Relaxed structures: PtCu2

In PtCu2, one Pt atom in 9 was replaced by Fe, Ni or Au. All runs used one cell of 27 atoms, in which the atoms and the lattice relaxed.

Fe substituting for Pt in PtCu2 (P-3m1), 1 in 9, spin-polarized, relaxed in PBE (VASP):
{"group": "R-3m", "cell": {"a": 8.05, "c": 19.199}, "sites": [["Cu", "18h", 0.1094, 0.2189, 0.8855], ["Cu", "18h", 0.11, 0.555, 0.2187], ["Cu", "18h", 0.1111, 0.5555, 0.8861], ["Fe", "3a", 0, 0, 0], ["Pt", "6c", 0, 0, 0.334], ["Pt", "18f", 0, 0.3287, 0]]}

Ni substituting for Pt in PtCu2 (P-3m1), 1 in 9, relaxed in PBE (VASP):
{"group": "R-3m", "cell": {"a": 8.039, "c": 19.163}, "sites": [["Cu", "18h", 0.1092, 0.2184, 0.8862], ["Cu", "18h", 0.1102, 0.5551, 0.2187], ["Cu", "18h", 0.111, 0.222, 0.2189], ["Ni", "3a", 0, 0, 0], ["Pt", "6c", 0, 0, 0.3336], ["Pt", "18f", 0, 0.3294, 0]]}

Au substituting for Pt in PtCu2 (P-3m1), 1 in 9, relaxed in PBE (VASP):
{"group": "R-3m", "cell": {"a": 8.123, "c": 19.195}, "sites": [["Au", "3a", 0, 0, 0], ["Cu", "18h", 0.1088, 0.5544, 0.5517], ["Cu", "18h", 0.1107, 0.5554, 0.2188], ["Cu", "18h", 0.1108, 0.2215, 0.2184], ["Pt", "6c", 0, 0, 0.3335], ["Pt", "18f", 0, 0.3355, 0]]}
